Relaxed structures: TaNb2VN4

Films of TaNb2VN4 with (11-20) faces were cut to different thicknesses. Each has the bulk's composition, and bare surfaces. The in-plane lattice was held at the bulk's, and all atoms relaxed.

TaNb2VN4 (P-6m2), relaxed in PBEsol:
{"group": "P-6m2", "cell": {"a": 2.888, "c": 11.212}, "sites": [["N", "2h", "1/3", "2/3", 0.1147], ["N", "2h", "1/3", "2/3", 0.3725], ["Nb", "2i", "2/3", "1/3", 0.2429], ["Ta", "1f", "2/3", "1/3", 0.5], ["V", "1e", "2/3", "1/3", 0]]}

The (11-20) surface of TaNb2VN4 (P-6m2), 4.3 Å film, relaxed in PBEsol:
24
Lattice="11.2125 0 0 0 5.002 0 0 0 15.888" pbc="T T F"
N 4.191 0.715 6.61
N 7.021 0.715 6.61
N 1.365 0.763 6.644
N 9.848 0.763 6.644
Nb 2.728 4.244 6.552
Nb 8.484 4.244 6.552
Ta 5.606 4.273 6.561
V 0 4.396 6.818
V 0 1.617 7.944
Ta 5.606 1.638 7.944
Nb 2.752 1.654 7.944
Nb 8.461 1.654 7.944
N 1.367 3.305 7.944
N 4.196 3.312 7.944
N 7.017 3.312 7.944
N 9.846 3.305 7.944
V 0 4.396 9.07
N 1.365 0.763 9.244
N 9.848 0.763 9.244
N 4.191 0.715 9.278
N 7.021 0.715 9.278
Nb 2.728 4.244 9.336
Nb 8.484 4.244 9.336
Ta 5.606 4.273 9.327

The (11-20) surface of TaNb2VN4 (P-6m2), 5.8 Å film, spin-polarized, relaxed in PBEsol:
32
Lattice="11.2125 0 0 0 5.002 0 0 0 17.332" pbc="T T F"
N 4.175 0.723 6.615
N 7.038 0.723 6.615
Nb 2.718 4.261 6.554
Ta 5.606 4.299 6.568
Nb 8.494 4.261 6.554
N 1.315 0.719 6.698
N 9.898 0.719 6.698
V 0 4.344 6.793
Nb 2.741 1.664 7.912
Ta 5.606 1.672 7.905
Nb 8.471 1.664 7.912
N 1.331 3.319 7.924
N 4.192 3.334 7.892
N 7.02 3.334 7.892
N 9.882 3.319 7.924
V 0 1.664 7.952
N 1.331 0.818 9.408
N 4.192 0.833 9.44
N 7.02 0.833 9.44
N 9.882 0.818 9.408
V 0 4.165 9.38
Nb 2.741 4.165 9.42
Ta 5.606 4.173 9.427
Nb 8.471 4.165 9.42
V 0 1.843 10.539
N 1.315 3.22 10.634
N 9.898 3.22 10.634
N 4.175 3.224 10.717
N 7.038 3.224 10.717
Nb 2.718 1.76 10.778
Ta 5.606 1.798 10.764
Nb 8.494 1.76 10.778

The (11-20) surface of TaNb2VN4 (P-6m2), 7.2 Å film, spin-polarized, relaxed in PBEsol:
40
Lattice="11.2125 0 0 0 5.002 0 0 0 18.7759" pbc="T T F"
Nb 2.712 4.256 6.547
Ta 5.606 4.278 6.541
Nb 8.501 4.256 6.547
N 4.175 0.711 6.61
N 7.038 0.711 6.61
N 1.308 0.718 6.706
N 9.905 0.718 6.706
V 0 4.328 6.788
Nb 2.738 1.666 7.908
Ta 5.606 1.668 7.897
Nb 8.475 1.666 7.908
N 4.189 3.329 7.902
N 7.023 3.329 7.902
V 0 1.66 7.99
N 1.326 3.324 7.966
N 9.886 3.324 7.966
N 1.319 0.861 9.388
N 4.197 0.868 9.388
N 7.015 0.868 9.388
N 9.894 0.861 9.388
V 0 4.179 9.388
Nb 2.744 4.172 9.388
Ta 5.606 4.179 9.388
Nb 8.469 4.172 9.388
V 0 1.66 10.786
N 1.326 3.324 10.81
N 9.886 3.324 10.81
Nb 2.738 1.666 10.868
Ta 5.606 1.668 10.879
Nb 8.475 1.666 10.868
N 4.189 3.329 10.874
N 7.023 3.329 10.874
V 0 4.328 11.988
N 1.308 0.718 12.07
N 9.905 0.718 12.07
N 4.175 0.711 12.166
N 7.038 0.711 12.166
Nb 2.712 4.256 12.229
Ta 5.606 4.278 12.235
Nb 8.501 4.256 12.229
